Computed properties of RhPtNiAl3 (P4mm)

RhPtNiAl3 was modelled from IrPtNiAl3 (P4mm; itself made from NiAl by substitution) by replacing Ir by Rh.

PBEsol: plane-wave DFT, gave the structure
SevenNet-l3i5: machine-learned potential, relaxed for itself

Computing times, on virtual CPUs of a shared Intel Xeon (Granite Rapids) server
Method | k-points | One run
PBEsol | 12×12×4 | 51 s on 1 CPU
r2SCAN | 12×12×4 | 58 s on 1 CPU
SevenNet-l3i5 | n/a | under 1 s on 1 CPU
One run is the wall time to compute the 6-atom cell from scratch, at fixed geometry with those k-points, plus any analysis of its bands, orbitals and charges, which differs between methods.

The properties listed below are for a state with no moment on Ni. The plasma energy is the unscreened one, from the bands' slopes on the Fermi surface, which was sampled on a fine grid of its own, and not on the k-mesh. It is not the plasmon's energy, which is shifted by transitions between bands. Among metals that have been measured, Drude fits to optical data mostly come within 10% of such values for simple and noble metals. They are up to about 40% lower for transition metals and their compounds, and lower still for strongly correlated ones. The mean over directions is a root mean square. Spin-orbit coupling can matter with Pt: in tests on metals with 5d elements, it lowered the plasma energy by 5% typically and 17% at most. The resistivity is only the part that phonons cause in a perfect, ordered crystal, by the Boltzmann equation with harmonic phonons and no thermal expansion. In tests, half of 39 compounds measured 1.2 to 2 times PBEsol's, in part from their defects. A third measured more, carbides often several times as much, and a few somewhat less. Spin-orbit coupling is left out, and can matter with Pt: in tests with Ta, W, Re, Ir and Pt, leaving it out put the resistivity 4 to 36% low. The mean over directions is the inverse of the mean conductivity, and is near a polycrystal's value.

Property | PBEsol | SevenNet-l3i5
Formation energy (eV/atom) | −0.890 | −0.915
Volume per atom (Å³) | 13.07 | 13.54
Resistivity from phonons at 300 K (mean over directions), in μΩ cm | 13.3 | n/a
Drude plasma energy (mean over directions), in eV | 5.41 | n/a

It has no band gap in PBEsol.

At 0 K, PBEsol finds no imaginary vibration in a supercell of 108 atoms.

The crystal is tetragonal (P4mm). Its primitive cell in extended XYZ format, in Å:
6
Lattice="2.9307 0 0 0 2.9307 0 0 0 9.1329" pbc="T T T"
Al 1.465 1.465 1.353
Al 1.465 1.465 4.651
Al 1.465 1.465 7.699
Ni 0 0 9.09
Rh 0 0 6.152
Pt 0 0 3.02